Relaxed structures: Ta2W4Mo

A uniaxial stress strained Ta2W4Mo along [0001]. Positive strain is tensile. Indices refer to the conventional cell of the ordered crystal (R-3m). The atoms and the rest of the lattice relaxed, so that the only stress is the imposed one.

Ta2W4Mo (R-3m), relaxed in BEEF-vdW (VASP):
{"group": "R-3m", "cell": {"a": 4.537, "c": 19.618}, "sites": [["Mo", "3a", 0, 0, 0], ["Ta", "6c", 0, 0, 0.2863], ["W", "6c", 0, 0, 0.1414], ["W", "6c", 0, 0, 0.4312]]}

Ta2W4Mo (R-3m), relaxed in rVV10 (VASP):
{"group": "R-3m", "cell": {"a": 4.562, "c": 19.726}, "sites": [["Mo", "3a", 0, 0, 0], ["Ta", "6c", 0, 0, 0.2863], ["W", "6c", 0, 0, 0.1414], ["W", "6c", 0, 0, 0.4313]]}

Ta2W4Mo (R-3m), relaxed in rev-vdW-DF2 (CP2K):
{"group": "R-3m", "cell": {"a": 4.513, "c": 19.508}, "sites": [["Mo", "3a", 0, 0, 0], ["Ta", "6c", 0, 0, 0.2862], ["W", "6c", 0, 0, 0.1415], ["W", "6c", 0, 0, 0.4312]]}

Ta2W4Mo (R-3m), -0.8% uniaxial strain along [0001], relaxed in r2SCAN (our DFT code):
{"group": "R-3m", "cell": {"a": 4.519, "c": 19.375}, "sites": [["Mo", "3a", 0, 0, 0], ["Ta", "6c", 0, 0, 0.2863], ["W", "6c", 0, 0, 0.1413], ["W", "6c", 0, 0, 0.4313]]}

Ta2W4Mo (R-3m), -0.8% uniaxial strain along [0001], relaxed in PBEsol (our DFT code):
{"group": "R-3m", "cell": {"a": 4.5, "c": 19.225}, "sites": [["Mo", "3a", 0, 0, 0], ["Ta", "6c", 0, 0, 0.2862], ["W", "6c", 0, 0, 0.1414], ["W", "6c", 0, 0, 0.431]]}

Ta2W4Mo (R-3m), -0.8% uniaxial strain along [0001], relaxed in BEEF-vdW (VASP):
{"group": "R-3m", "cell": {"a": 4.548, "c": 19.461}, "sites": [["Mo", "3a", 0, 0, 0], ["Ta", "6c", 0, 0, 0.2863], ["W", "6c", 0, 0, 0.1414], ["W", "6c", 0, 0, 0.4311]]}

Ta2W4Mo (R-3m), -0.8% uniaxial strain along [0001], relaxed in HSE06 (our DFT code):
{"group": "R-3m", "cell": {"a": 4.506, "c": 19.392}, "sites": [["Mo", "3a", 0, 0, 0], ["Ta", "6c", 0, 0, 0.2866], ["W", "6c", 0, 0, 0.1409], ["W", "6c", 0, 0, 0.4316]]}

Ta2W4Mo (R-3m), +0.8% uniaxial strain along [0001], relaxed in r2SCAN (our DFT code):
{"group": "R-3m", "cell": {"a": 4.495, "c": 19.688}, "sites": [["Mo", "3a", 0, 0, 0], ["Ta", "6c", 0, 0, 0.2864], ["W", "6c", 0, 0, 0.1413], ["W", "6c", 0, 0, 0.4315]]}

Ta2W4Mo (R-3m), +0.8% uniaxial strain along [0001], relaxed in PBEsol (our DFT code):
{"group": "R-3m", "cell": {"a": 4.477, "c": 19.535}, "sites": [["Mo", "3a", 0, 0, 0], ["Ta", "6c", 0, 0, 0.2862], ["W", "6c", 0, 0, 0.1414], ["W", "6c", 0, 0, 0.4311]]}

Ta2W4Mo (R-3m), +0.8% uniaxial strain along [0001], relaxed in BEEF-vdW (VASP):
{"group": "R-3m", "cell": {"a": 4.525, "c": 19.775}, "sites": [["Mo", "3a", 0, 0, 0], ["Ta", "6c", 0, 0, 0.2863], ["W", "6c", 0, 0, 0.1414], ["W", "6c", 0, 0, 0.4313]]}

Ta2W4Mo (R-3m), +0.8% uniaxial strain along [0001], relaxed in HSE06 (our DFT code):
{"group": "R-3m", "cell": {"a": 4.483, "c": 19.704}, "sites": [["Mo", "3a", 0, 0, 0], ["Ta", "6c", 0, 0, 0.2867], ["W", "6c", 0, 0, 0.1409], ["W", "6c", 0, 0, 0.4319]]}

Ta2W4Mo (R-3m), +1.6% uniaxial strain along [0001], relaxed in r2SCAN (our DFT code):
{"group": "R-3m", "cell": {"a": 4.483, "c": 19.844}, "sites": [["Mo", "3a", 0, 0, 0], ["Ta", "6c", 0, 0, 0.2864], ["W", "6c", 0, 0, 0.1412], ["W", "6c", 0, 0, 0.4316]]}

Ta2W4Mo (R-3m), +1.6% uniaxial strain along [0001], relaxed in PBEsol (our DFT code):
{"group": "R-3m", "cell": {"a": 4.465, "c": 19.69}, "sites": [["Mo", "3a", 0, 0, 0], ["Ta", "6c", 0, 0, 0.2863], ["W", "6c", 0, 0, 0.1414], ["W", "6c", 0, 0, 0.4312]]}

Ta2W4Mo (R-3m), +1.6% uniaxial strain along [0001], relaxed in BEEF-vdW (VASP):
{"group": "R-3m", "cell": {"a": 4.514, "c": 19.932}, "sites": [["Mo", "3a", 0, 0, 0], ["Ta", "6c", 0, 0, 0.2864], ["W", "6c", 0, 0, 0.1414], ["W", "6c", 0, 0, 0.4314]]}

Ta2W4Mo (R-3m), +1.6% uniaxial strain along [0001], relaxed in rVV10 (VASP):
{"group": "R-3m", "cell": {"a": 4.539, "c": 20.042}, "sites": [["Mo", "3a", 0, 0, 0], ["Ta", "6c", 0, 0, 0.2863], ["W", "6c", 0, 0, 0.1413], ["W", "6c", 0, 0, 0.4315]]}

Ta2W4Mo (R-3m), +1.6% uniaxial strain along [0001], relaxed in r2SCAN+SOC (our DFT code):
{"group": "R-3m", "cell": {"a": 4.485, "c": 19.841}, "sites": [["Mo", "3a", 0, 0, 0], ["Ta", "6c", 0, 0, 0.2864], ["W", "6c", 0, 0, 0.1413], ["W", "6c", 0, 0, 0.4316]]}

Ta2W4Mo (R-3m), +1.6% uniaxial strain along [0001], relaxed in HSE06 (our DFT code):
{"group": "R-3m", "cell": {"a": 4.471, "c": 19.861}, "sites": [["Mo", "3a", 0, 0, 0], ["Ta", "6c", 0, 0, 0.2868], ["W", "6c", 0, 0, 0.1409], ["W", "6c", 0, 0, 0.4319]]}

Ta2W4Mo (R-3m), +1.6% uniaxial strain along [0001], relaxed in rev-vdW-DF2 (CP2K):
{"group": "R-3m", "cell": {"a": 4.49, "c": 19.821}, "sites": [["Mo", "3a", 0, 0, 0], ["Ta", "6c", 0, 0, 0.2862], ["W", "6c", 0, 0, 0.1415], ["W", "6c", 0, 0, 0.4314]]}

Ta2W4Mo (R-3m), +1.6% uniaxial strain along [0001], other dimensions held, relaxed in r2SCAN (our DFT code):
{"group": "R-3m", "cell": {"a": 4.507, "c": 19.844}, "sites": [["Mo", "3a", 0, 0, 0], ["Ta", "6c", 0, 0, 0.2864], ["W", "6c", 0, 0, 0.1412], ["W", "6c", 0, 0, 0.4316]]}

Ta2W4Mo (R-3m), +1.6% uniaxial strain along [0001], other dimensions held, relaxed in PBEsol (our DFT code):
{"group": "R-3m", "cell": {"a": 4.488, "c": 19.69}, "sites": [["Mo", "3a", 0, 0, 0], ["Ta", "6c", 0, 0, 0.2862], ["W", "6c", 0, 0, 0.1414], ["W", "6c", 0, 0, 0.4313]]}

Ta2W4Mo (R-3m), +1.6% uniaxial strain along [0001], other dimensions held, relaxed in BEEF-vdW (VASP):
{"group": "R-3m", "cell": {"a": 4.537, "c": 19.932}, "sites": [["Mo", "3a", 0, 0, 0], ["Ta", "6c", 0, 0, 0.2863], ["W", "6c", 0, 0, 0.1413], ["W", "6c", 0, 0, 0.4314]]}

Ta2W4Mo (R-3m), +1.6% uniaxial strain along [0001], other dimensions held, relaxed in HSE06 (our DFT code):
{"group": "R-3m", "cell": {"a": 4.494, "c": 19.861}, "sites": [["Mo", "3a", 0, 0, 0], ["Ta", "6c", 0, 0, 0.2868], ["W", "6c", 0, 0, 0.1409], ["W", "6c", 0, 0, 0.432]]}
